Tetragonal Ba2AlPbS6 from first principles

This crystal was derived from Ba2FePbO6 (P4/mmm) by replacing O by S, then replacing Fe by Al.

Method
VASP relaxed the cell in r2SCAN, with PBE PAW potentials (Al, S, Ba_sv_GW, Pb_d), a 520 eV cutoff, Gaussian smearing of 0.1 eV. A copy was also relaxed with PBEsol (GPAW) and the machine-learned potential MACE-MPA-0.

Computing times, on virtual CPUs of a shared Intel Xeon server
Method | k-points | One run
r2SCAN (VASP) | 6×6×3 | not given
PBEsol (GPAW) | 6×6×3 | 2 min on 2 CPUs
SCAN+rVV10 (VASP) | 6×6×3 | not given
MACE-MPA-0 | n/a | under 1 s on 1 CPU
One run is the wall time to compute the 10-atom cell from scratch, at fixed geometry with those k-points, plus any analysis of its bands, orbitals and charges, which differs between methods.

A machine-learned potential finds that this structure, once disturbed, distorts and gains at least 220 meV per atom. The formation energy's elemental references include the S8 molecule. Optical values are for the mean permittivity over polarisations, from direct transitions, broadened by 0.1 eV or more, and lack excitons, local fields and phonons. They have a k-mesh of their own (10×10×4), which can leave them a few per cent off. Free electrons have Gaussian fillings of 0.2 eV here, and an assumed damping of 0.1 eV. In tests on known metals, the reflectance of orange or red light was typically 5 points off, but up to 30 in coloured ones such as copper and gold.

Structure
The crystal is tetragonal (P4/mmm). Its primitive cell in extended XYZ format, in Å:
10
Lattice="5.032 0 0 0 5.032 0 0 0 9.98" pbc="T T T"
S 0 2.516 4.99
S 2.516 0 4.99
S 0 2.516 0
S 2.516 0 0
S 2.516 2.516 2.723
S 2.516 2.516 7.257
Al 2.516 2.516 4.99
Ba 0 0 2.639
Ba 0 0 7.341
Pb 2.516 2.516 0

Stability
At 0 K, MACE-MPA-0 finds it unstable, with imaginary vibration at the zone centre (down to 84i cm⁻¹).

Properties
Formation energy (eV/atom): r2SCAN gives −1.156, PBEsol gives −1.003, MACE-MPA-0 gives −0.942
Volume per atom (Å³): r2SCAN gives 25.27, PBEsol gives 24.64, MACE-MPA-0 gives 25.65
Reflectance at 589 nm (%): r2SCAN gives 13.6, PBEsol gives 17.4
Refractive index at 589 nm: r2SCAN gives 1.82, PBEsol gives 2.20

It has no band gap in r2SCAN, and the states at the Fermi level are mainly S p. Local-orbital BLYP in the program SIESTA disagrees on the volume per atom, giving 28.31 Å³.